Relaxed structures: Y2CuZn4Ga3

In Y2CuZn4Ga3, a fraction x of the Y atoms was replaced by Nd. Every composition used one cell of 20 atoms with 4 of these sites, and the atoms and the lattice relaxed.

Y2CuZn4Ga3 (P-4m2), relaxed in PBEsol:
{"group": "P-4m2", "cell": {"a": 4.049, "c": 10.48}, "sites": [["Cu", "1a", 0, 0, 0], ["Ga", "1b", 0.5, 0.5, 0], ["Ga", "2g", 0, 0.5, 0.359], ["Y", "2g", 0, 0.5, 0.7521], ["Zn", "1c", 0.5, 0.5, 0.5], ["Zn", "1d", 0, 0, 0.5], ["Zn", "2g", 0, 0.5, 0.1321]]}

Y2CuZn4Ga3 (P-4m2), relaxed in r2SCAN:
{"group": "P-4m2", "cell": {"a": 4.085, "c": 10.526}, "sites": [["Cu", "1a", 0, 0, 0], ["Ga", "1b", 0.5, 0.5, 0], ["Ga", "2g", 0, 0.5, 0.3594], ["Y", "2g", 0, 0.5, 0.7522], ["Zn", "1c", 0.5, 0.5, 0.5], ["Zn", "1d", 0, 0, 0.5], ["Zn", "2g", 0, 0.5, 0.1316]]}

Nd2CuZn4Ga3 (P-4m2), spin-polarized, relaxed in PBEsol:
{"group": "P-4m2", "cell": {"a": 4.175, "c": 10.353}, "sites": [["Cu", "1a", 0, 0, 0], ["Ga", "1b", 0.5, 0.5, 0], ["Ga", "2g", 0, 0.5, 0.3627], ["Nd", "2g", 0, 0.5, 0.7524], ["Zn", "1c", 0.5, 0.5, 0.5], ["Zn", "1d", 0, 0, 0.5], ["Zn", "2g", 0, 0.5, 0.128]]}
